Relaxed structures: Sn3SSe5

In Sn3SSe5, every Sn atom was replaced by Mo or Pt. Each began in the structure of Sn3SSe5, and the atoms and the lattice relaxed within its symmetry.

Pt3SSe5 (P3m1), relaxed in rev-vdW-DF2 (VASP):
{"group": "P3m1", "cell": {"a": 3.755, "c": 14.775}, "sites": [["Pt", "1b", "1/3", "2/3", 0.3323], ["Pt", "1b", "1/3", "2/3", 0.6718], ["Pt", "1b", "1/3", "2/3", 0.9931], ["S", "1a", 0, 0, 0.9142], ["Se", "1a", 0, 0, 0.2436], ["Se", "1a", 0, 0, 0.5833], ["Se", "1c", "2/3", "1/3", 0.0804], ["Se", "1c", "2/3", "1/3", 0.421], ["Se", "1c", "2/3", "1/3", 0.7603]]}

Pt3SSe5 (P3m1), held on the lattice of Sn3SSe5, relaxed in rev-vdW-DF2 (VASP):
{"group": "P3m1", "cell": {"a": 3.836, "c": 18.169}, "sites": [["Pt", "1b", "1/3", "2/3", 0.3322], ["Pt", "1b", "1/3", "2/3", 0.6718], ["Pt", "1b", "1/3", "2/3", 0.9938], ["S", "1a", 0, 0, 0.9315], ["Se", "1a", 0, 0, 0.2621], ["Se", "1a", 0, 0, 0.6017], ["Se", "1c", "2/3", "1/3", 0.0625], ["Se", "1c", "2/3", "1/3", 0.4024], ["Se", "1c", "2/3", "1/3", 0.7419]]}
